Relaxed structures: Nb2WMo

In Nb2WMo, every W atom was replaced by Al or Ta. Each began in the structure of Nb2WMo, and the atoms and the lattice relaxed within its symmetry.

Nb2WMo (Fm-3m), relaxed in PBEsol (VASP):
{"group": "Fm-3m", "cell": {"a": 6.399}, "sites": [["Mo", "4b", 0, 0, 0.5], ["Nb", "8c", 0.25, 0.25, 0.25], ["W", "4a", 0, 0, 0]]}

Nb2WMo (Fm-3m), relaxed in LDA (Quantum ESPRESSO):
{"group": "Fm-3m", "cell": {"a": 6.36}, "sites": [["Mo", "4b", 0, 0, 0.5], ["Nb", "8c", 0.25, 0.25, 0.25], ["W", "4a", 0, 0, 0]]}

Nb2WMo (Fm-3m), relaxed in MS1 (VASP):
{"group": "Fm-3m", "cell": {"a": 6.425}, "sites": [["Mo", "4b", 0, 0, 0.5], ["Nb", "8c", 0.25, 0.25, 0.25], ["W", "4a", 0, 0, 0]]}

Nb2WMo (Fm-3m), relaxed in HSEsol (VASP):
{"group": "Fm-3m", "cell": {"a": 6.376}, "sites": [["Mo", "4b", 0, 0, 0.5], ["Nb", "8c", 0.25, 0.25, 0.25], ["W", "4a", 0, 0, 0]]}

Nb2WMo (Fm-3m), relaxed in HSE06 (VASP):
{"group": "Fm-3m", "cell": {"a": 6.417}, "sites": [["Mo", "4b", 0, 0, 0.5], ["Nb", "8c", 0.25, 0.25, 0.25], ["W", "4a", 0, 0, 0]]}

Nb2WMo (Fm-3m), relaxed in BLYP (SIESTA):
{"group": "Fm-3m", "cell": {"a": 6.555}, "sites": [["Mo", "4b", 0, 0, 0.5], ["Nb", "8c", 0.25, 0.25, 0.25], ["W", "4a", 0, 0, 0]]}

Nb2AlMo (Fm-3m), relaxed in PBEsol (VASP):
{"group": "Fm-3m", "cell": {"a": 6.403}, "sites": [["Al", "4a", 0, 0, 0], ["Mo", "4b", 0, 0, 0.5], ["Nb", "8c", 0.25, 0.25, 0.25]]}

Nb2AlMo (Fm-3m), relaxed in MS1 (VASP):
{"group": "Fm-3m", "cell": {"a": 6.44}, "sites": [["Al", "4a", 0, 0, 0], ["Mo", "4b", 0, 0, 0.5], ["Nb", "8c", 0.25, 0.25, 0.25]]}

Nb2AlMo (Fm-3m), relaxed in HSE06 (VASP):
{"group": "Fm-3m", "cell": {"a": 6.422}, "sites": [["Al", "4a", 0, 0, 0], ["Mo", "4b", 0, 0, 0.5], ["Nb", "8c", 0.25, 0.25, 0.25]]}

Nb2TaMo (Fm-3m), relaxed in PBEsol (VASP):
{"group": "Fm-3m", "cell": {"a": 6.462}, "sites": [["Mo", "4b", 0, 0, 0.5], ["Nb", "8c", 0.25, 0.25, 0.25], ["Ta", "4a", 0, 0, 0]]}

Nb2TaMo (Fm-3m), relaxed in LDA (Quantum ESPRESSO):
{"group": "Fm-3m", "cell": {"a": 6.415}, "sites": [["Mo", "4b", 0, 0, 0.5], ["Nb", "8c", 0.25, 0.25, 0.25], ["Ta", "4a", 0, 0, 0]]}

Nb2TaMo (Fm-3m), relaxed in MS1 (VASP):
{"group": "Fm-3m", "cell": {"a": 6.487}, "sites": [["Mo", "4b", 0, 0, 0.5], ["Nb", "8c", 0.25, 0.25, 0.25], ["Ta", "4a", 0, 0, 0]]}

Nb2TaMo (Fm-3m), relaxed in HSEsol (VASP):
{"group": "Fm-3m", "cell": {"a": 6.447}, "sites": [["Mo", "4b", 0, 0, 0.5], ["Nb", "8c", 0.25, 0.25, 0.25], ["Ta", "4a", 0, 0, 0]]}

Nb2TaMo (Fm-3m), relaxed in HSE06 (VASP):
{"group": "Fm-3m", "cell": {"a": 6.49}, "sites": [["Mo", "4b", 0, 0, 0.5], ["Nb", "8c", 0.25, 0.25, 0.25], ["Ta", "4a", 0, 0, 0]]}

Nb2TaMo (Fm-3m), relaxed in BLYP (SIESTA):
{"group": "Fm-3m", "cell": {"a": 6.62}, "sites": [["Mo", "4b", 0, 0, 0.5], ["Nb", "8c", 0.25, 0.25, 0.25], ["Ta", "4a", 0, 0, 0]]}

Nb2TaMo (Fm-3m), held on the lattice of Nb2WMo, relaxed in PBEsol (VASP):
{"group": "Fm-3m", "cell": {"a": 6.399}, "sites": [["Mo", "4b", 0, 0, 0.5], ["Nb", "8c", 0.25, 0.25, 0.25], ["Ta", "4a", 0, 0, 0]]}

Nb2TaMo (Fm-3m), held on the lattice of Nb2WMo, relaxed in LDA (Quantum ESPRESSO):
{"group": "Fm-3m", "cell": {"a": 6.36}, "sites": [["Mo", "4b", 0, 0, 0.5], ["Nb", "8c", 0.25, 0.25, 0.25], ["Ta", "4a", 0, 0, 0]]}

Nb2TaMo (Fm-3m), held on the lattice of Nb2WMo, relaxed in r2SCAN (VASP):
{"group": "Fm-3m", "cell": {"a": 6.449}, "sites": [["Mo", "4b", 0, 0, 0.5], ["Nb", "8c", 0.25, 0.25, 0.25], ["Ta", "4a", 0, 0, 0]]}

Nb2TaMo (Fm-3m), held on the lattice of Nb2WMo, relaxed in MS1 (VASP):
{"group": "Fm-3m", "cell": {"a": 6.425}, "sites": [["Mo", "4b", 0, 0, 0.5], ["Nb", "8c", 0.25, 0.25, 0.25], ["Ta", "4a", 0, 0, 0]]}

Nb2TaMo (Fm-3m), held on the lattice of Nb2WMo, relaxed in HSE06 (VASP):
{"group": "Fm-3m", "cell": {"a": 6.417}, "sites": [["Mo", "4b", 0, 0, 0.5], ["Nb", "8c", 0.25, 0.25, 0.25], ["Ta", "4a", 0, 0, 0]]}
